Orthorhombic Sc3RhNi2Ge3 from first principles

Sc3RhNi2Ge3 was modelled from Sc3RhCo2Ge3 (Amm2) by replacing Co by Ni.

r2SCAN: meta-GGA DFT (VASP), gave the structure
PBEsol: plane-wave DFT (Quantum ESPRESSO), relaxed for itself
SevenNet-l3i5: machine-learned potential, relaxed for itself

Computing times, on virtual CPUs of a shared Intel Xeon server
Method | k-points | One run
r2SCAN (VASP) | 9×6×6 | not given
PBEsol (Quantum ESPRESSO) | 9×6×6 | 2.8 min on 8 CPUs
SevenNet-l3i5 | n/a | 1 s on 1 CPU
One run is the wall time to compute the 9-atom cell from scratch, at fixed geometry with those k-points, plus any analysis of its bands, orbitals and charges, which differs between methods.

The properties listed below are for a state with no moment on Ni. The density of states is a broadened average over interpolated bands, and can be 20% or more from the value at the Fermi level itself.

Property | Method and value
Formation energy (eV/atom) | r2SCAN gives −0.895, PBEsol gives −0.900, SevenNet-l3i5 gives −0.869
Volume per atom (Å³) | r2SCAN gives 15.73, PBEsol gives 15.34, SevenNet-l3i5 gives 15.81
Bulk modulus (GPa) | SevenNet-l3i5 gives 127
Density of states at E_F (states/eV per atom) | r2SCAN gives 0.46, PBEsol gives 0.50

It has no band gap in r2SCAN, and the states at the Fermi level are mainly Ni d and Sc d.

At 0 K, SevenNet-l3i5 finds a vibration that is very soft or unstable.

The crystal is orthorhombic (Amm2). Its primitive cell in extended XYZ format, in Å:
9
Lattice="3.9001 0 0 0 5.5438 3.2739 0 -5.5438 3.2739" pbc="T T T"
Sc 0 0 0.043
Sc 0 2.32 2.347
Sc 0 -2.32 2.347
Ni 1.95 1.322 4.569
Ni 1.95 -1.322 4.569
Ge 0 0 3.878
Ge 1.95 -3.655 3.724
Ge 1.95 3.655 3.724
Rh 1.95 0 2.22